Relaxed structures: TiNiAl2

In TiNiAl2, every Ni atom was replaced by Co or Pt. Each began in the structure of TiNiAl2, and the atoms and the lattice relaxed within its symmetry.

TiNiAl2 (Fm-3m), spin-polarized, relaxed in PBEsol (our DFT code) (doubtful):
{"group": "Fm-3m", "cell": {"a": 6.033}, "sites": [["Al", "8c", 0.25, 0.25, 0.25], ["Ni", "4b", 0, 0, 0.5], ["Ti", "4a", 0, 0, 0]]}

TiCoAl2 (Fm-3m), spin-polarized, unstable to distortion according to a learned potential, relaxed in r2SCAN (our DFT code):
{"group": "Fm-3m", "cell": {"a": 6.026}, "sites": [["Al", "8c", 0.25, 0.25, 0.25], ["Co", "4b", 0, 0, 0.5], ["Ti", "4a", 0, 0, 0]]}

TiPtAl2 (Fm-3m), spin-polarized, relaxed in PBEsol (our DFT code):
{"group": "Fm-3m", "cell": {"a": 6.18}, "sites": [["Al", "8c", 0.25, 0.25, 0.25], ["Pt", "4b", 0, 0, 0.5], ["Ti", "4a", 0, 0, 0]]}

TiPtAl2 (Fm-3m), held on the lattice of TiNiAl2, spin-polarized, relaxed in PBE (VASP):
{"group": "Fm-3m", "cell": {"a": 6.1}, "sites": [["Al", "8c", 0.25, 0.25, 0.25], ["Pt", "4b", 0, 0, 0.5], ["Ti", "4a", 0, 0, 0]]}

TiPtAl2 (Fm-3m), held on the lattice of TiNiAl2, spin-polarized, relaxed in r2SCAN (our DFT code):
{"group": "Fm-3m", "cell": {"a": 6.064}, "sites": [["Al", "8c", 0.25, 0.25, 0.25], ["Pt", "4b", 0, 0, 0.5], ["Ti", "4a", 0, 0, 0]]}

TiPtAl2 (Fm-3m), held on the lattice of TiNiAl2, spin-polarized, relaxed in PBEsol (CP2K):
{"group": "Fm-3m", "cell": {"a": 6.049}, "sites": [["Al", "8c", 0.25, 0.25, 0.25], ["Pt", "4b", 0, 0, 0.5], ["Ti", "4a", 0, 0, 0]]}
